Magnetic moments of CaAgVO4 (Cmcm)

The starting structure is Crystallography Open Database 1545073.

VASP relaxed the atoms and the lattice in PBE+U, with PBE PAW potentials (O, Ca_pv, V_pv, Ag), a 520 eV cutoff, Gaussian smearing of 0.05 eV, U = 3.25 eV on V d and 3×4×3 k-points along the computed cell's own vectors. r2SCAN was run once at that geometry, with no U, from the same starting spins. The spins are collinear and spin–orbit coupling is left out, so no moment has an orbital part. An atom's moment is the part within a sphere round it, so the atoms' moments needn't add up to the cell's.

Computing times, on virtual CPUs of a shared Intel Xeon server
Method | k-points | Work | Runs | Total CPU time
PBE+U (VASP) | 3×4×3 | 1 cell of 28 atoms, relaxed | 7 | 4.8 h
r2SCAN (VASP) | 3×4×3 | 1 cell of 28 atoms, fixed geometry | 1 | 1.7 h
A total includes any relaxation, mostly from another method's geometry, and further runs for band edges, spin states, other properties or references, whose cells and meshes can differ.

The PBE+U formation energy is against the pure elements, each relaxed by the same method but with no U on V. It includes the fitted corrections of Wang et al. (2021) that the Materials Project uses: −0.687 eV for each O and −1.700 eV for each V. In a test on known compounds, such values lay typically 0.05 eV per atom from measured enthalpies, and over 0.18 in one case of ten. It doesn't show whether the crystal is stable against other compounds.

The crystal is orthorhombic, Cmcm (No. 63), with a = 6.028 Å, b = 9.471 Å, c = 7.116 Å. These and the sites are of the conventional cell, and the computed one has 28 atoms.

Element | Site | Position | Spin moment in PBE+U (μB) | Spin moment in r2SCAN (μB)
O | 8f | 0, 0.7469, 0.0536 | 0.00 | 0.00
O | 8g | 0.2582, 0.4621, 1/4 | 0.00 | 0.00
Ca | 4b | 0, 1/2, 0 | 0.00 | 0.00
V | 4c | 0, 0.1453, 3/4 | 0.00 | 0.00
Ag | 4c | 0, 0.1896, 1/4 | 0.00 | 0.00

Property | Method and value
Net spin moment of the 28-atom cell | PBE+U gives 0.00 μB, r2SCAN gives 0.00 μB
Formation energy | PBE+U gives −2.361 eV/atom
Volume | PBE+U gives 14.51 Å³ per atom

In PBE+U the state given has no atom with a moment of 0.1 μB or more, and a gap at the computed k-points. Its spins started with sizes of 3 μB on V. The crystal was first relaxed from a start with parallel spins, and two other patterns of signs were then tried at that geometry. Both ended with much the same moments as the first. An order that wasn't tried may lie lower. The relaxation kept the symmetry of the atoms and their starting spins. Any distortions of under 0.02 Å were then averaged out. The crystal started in the space group Pnma and ended in Cmcm.